TlMgScI2Br4 (C2)

This crystal was built from TlCdInBr6 (P312) by replacing 33.3% of the Br by I in an ordered pattern, then replacing Cd by Mg, then replacing In by Sc.

Structure relaxed by r2SCAN in our DFT code. Also run on that structure: the hybrid HSE06 (our DFT code). Relaxed separately: PBEsol (our DFT code).

Computing times, on virtual CPUs of a shared AMD EPYC server
Method | k-points | One run
r2SCAN (our DFT code) | 4×4×3 | 60 s on 1 CPU
PBEsol (our DFT code) | 4×4×3 | 35 s on 1 CPU
MS2 (GPAW) | 4×4×3 | not given
TASK (VASP) | 4×4×3 | not given
HSE06 (our DFT code) | 2×2×2 | 43 s on 1 CPU
DD-r2SCANH (VASP) | 2×2×2 | not given
One run is the wall time to compute the 9-atom cell from scratch, at fixed geometry with those k-points, plus any analysis of its bands, orbitals and charges, which differs between methods. One run of DD-r2SCANH (VASP) leaves out the run for its permittivity.

Spin-orbit coupling is left out of the properties listed below, though the crystal holds I and Tl. The formation energy's elemental references include the Br2 molecule and the I2 molecule.

The crystal is monoclinic (C2). Its primitive cell in POSCAR format:
TlMgScI2Br4
1.0
7.2021 0 0.2452
-3.6011 6.02 -0.1226
0.2448 0 7.4084
Br I Mg Sc Tl
4 2 1 1 1
Direct
0.3632 0.0144 0.7034
0.619 0.6394 0.6914
0.0204 0.6394 0.3086
0.6511 0.0144 0.2966
0.9824 0.3692 0.7468
0.3868 0.3692 0.2532
0.3401 0.6802 0.5
0.6707 0.3414 0.5
0.9663 0.9325 0

Property | r2SCAN | HSE06 | PBEsol
Band gap (eV) | 3.10 | 3.87 | 2.61
Formation energy (eV/atom) | −1.644 | n/a | −1.469
Volume per atom (Å³) | 35.65 | n/a | 34.17
Bulk modulus (GPa) | n/a | n/a | 17

In r2SCAN the gap is indirect; the valence edge is mainly I p and Br p; the conduction edge is mainly Sc d. Local-orbital LDA in the program SIESTA disagrees on the volume per atom, giving 31.13 Å³. The hybrid DD-r2SCANH in the program VASP disagrees on the band gap, giving 4.92 eV. TASK in the program GPAW has no result, as it didn't converge within the allowed steps.

At 0 K, r2SCAN finds no imaginary vibration at the zone centre, though the machine-learned potential PET-OMAD-S+D3(BJ) finds a vibration that is very soft or unstable.